Fe4Mn3Pt (P4/mmm)

Fe4Mn3Pt was derived from Fe4Co3Ni (P4/mmm; itself made from CoFe by substitution) by replacing Ni by Pt, then replacing Co by Mn.

How was it computed?
The geometry is from PBE (420 eV cutoff) under symmetry constraints. Values from the machine-learned potential PET-OMat-S follow a separate relaxation.

Computing times, on virtual CPUs of a shared Intel Xeon (Granite Rapids) server
Method | k-points | One run
PBE | 7×7×14 | 1.8 min on 4 CPUs
PET-OMat-S | n/a | under 1 s on 1 CPU
One run is the wall time to compute the 8-atom cell from scratch, at fixed geometry with those k-points, plus any analysis of its bands, orbitals and charges, which differs between methods.

The density of states is a broadened average over interpolated bands, and can be 20% or more from the value at the Fermi level itself. The formation energy's elemental references include antiferromagnetic fcc Mn. Bulk Fe4Mn3Pt was computed with parallel spins. At its relaxed geometry under PBE, the lower of two antiparallel starts ends within 15 meV per magnetic atom, so the true order is left open.

Where are the atoms?
The crystal is tetragonal (P4/mmm). Its primitive cell in fractional coordinates:
a, b, c = 5.795, 5.795, 2.879 Å; α, β, γ = 90°, 90°, 90°
Fe 0.7376 0.7376 0
Fe 0.7376 0.2624 0
Fe 0.2624 0.7376 0
Fe 0.2624 0.2624 0
Mn 0.5 0.5 0.5
Mn 0.5 0 0.5
Mn 0 0.5 0.5
Pt 0 0 0.5

What does the calculation predict?
Property | PBE | PET-OMat-S
Formation energy (eV/atom) | 0.077 | 0.066
Spin moment per atom (μB) | 1.84 | n/a
Volume per atom (Å³) | 12.08 | 11.89
Bulk modulus (GPa) | n/a | 142
Density of states within 0.4 eV of E_F (states/eV per atom) | 1.30 | n/a

It has no band gap in PBE, and the states at the Fermi level are mainly Mn d and Fe d. r2SCAN in a DFT program has no result, as it didn't converge within the allowed steps.

What is known of its stability?
At 0 K, PET-OMat-S finds no imaginary vibration in a supercell of 16 atoms. In PBE it is unstable against its elements.